Computed properties of In3GaAs3Sb (Amm2)

The starting structure is that of InAs (F-43m), with 1/4 of the In replaced by Ga and 1/4 of the As replaced by Sb in one ordered arrangement.

How was it computed?
We optimised the atoms and lattice with plane-wave PBEsol in our DFT code, keeping the symmetry. For comparison we relaxed it with the machine-learned potential MACE-MPA-0 and r2SCAN+D3(BJ)-ATM (our DFT code).

Computing times, on virtual CPUs of a shared Intel Xeon (Granite Rapids) server
Method | k-points | One run
PBEsol (our DFT code) | 6×4×4 | 2.7 min on 1 CPU
r2SCAN+D3(BJ)-ATM (our DFT code) | 6×4×4 | 82 s on 2 CPUs
HSE06 (VASP) | 4×2×2 | not given
MACE-MPA-0 | n/a | under 1 s on 1 CPU
One run is the wall time to compute the 8-atom cell from scratch, at fixed geometry with those k-points, plus any analysis of its bands, orbitals and charges, which differs between methods.

The hardness isn't simulated, but is estimated as 0.151 times the shear modulus, by Teter's empirical rule. In tests on known covalent crystals, that was typically within 20% of the measured hardness, and at times 50% off. It leaves out the hardening of real samples by alloying, dopants and other defects.

Where are the atoms?
Orthorhombic, Amm2 (No. 38), with a = 4.310 Å, b = 8.629 Å, c = 12.204 Å
Ga 2b (1/2, 0, 0.8763)
As 2a (0, 0, 0.9915), 4e (1/2, 0.262, 0.2547)
In 4d (0, 0.240, 0.1294), 2b (1/2, 0, 0.3638)
Sb 2a (0, 0, 0.5003)

What does the calculation predict?
Formation energy (eV/atom): PBEsol gives −0.131, MACE-MPA-0 gives −0.186
Volume per atom (Å³): PBEsol gives 28.37, MACE-MPA-0 gives 29.93, r2SCAN+D3(BJ)-ATM gives 28.35
Bulk modulus (GPa): PBEsol gives 53, MACE-MPA-0 gives 47, r2SCAN+D3(BJ)-ATM gives 56
Vickers hardness estimate (GPa): PBEsol gives 3.9, MACE-MPA-0 gives 3.0, r2SCAN+D3(BJ)-ATM gives 4.3

It has no band gap in PBEsol. The tight-binding model GFN1-xTB has no result, as it failed a test of convergence.

What is known of its stability?
At 0 K, PBEsol finds no imaginary vibration at the zone centre.